Relaxed structures: W2MoSi6

Biaxial strain was applied to W2MoSi6 in the (010) plane. Positive strain is tensile. Indices refer to the conventional cell of the ordered crystal (C222). On the hexagonal axes of the simpler crystal in which Mo and W aren't told apart, (010) is of the type {10-10}. The atoms and the rest of the lattice relaxed, so that the only stress is the imposed one.

W2MoSi6 (C222), -2% biaxial strain in the (010) plane, relaxed in PBEsol (VASP):
{"group": "C222", "cell": {"a": 4.484, "b": 8.025, "c": 6.462}, "sites": [["Mo", "2b", 0, 0.5, 0], ["Si", "4g", 0, 0.1623, 0], ["Si", "8l", 0.2466, 0.0817, 0.6674], ["W", "4k", 0.25, 0.25, 0.3333]]}

W2MoSi6 (C222), -3% biaxial strain in the (010) plane, relaxed in PBEsol (VASP):
{"group": "C222", "cell": {"a": 4.438, "b": 8.08, "c": 6.396}, "sites": [["Mo", "2b", 0, 0.5, 0], ["Si", "4g", 0, 0.1617, 0], ["Si", "8l", 0.2465, 0.0817, 0.6673], ["W", "4k", 0.25, 0.25, 0.3333]]}

W2MoSi6 (C222), -3% biaxial strain in the (010) plane, other dimensions held, relaxed in PBEsol (VASP):
{"group": "C222", "cell": {"a": 4.438, "b": 7.933, "c": 6.396}, "sites": [["Mo", "2b", 0, 0.5, 0], ["Si", "4g", 0, 0.1624, 0], ["Si", "8l", 0.2463, 0.0815, 0.6674], ["W", "4k", 0.25, 0.25, 0.3334]]}
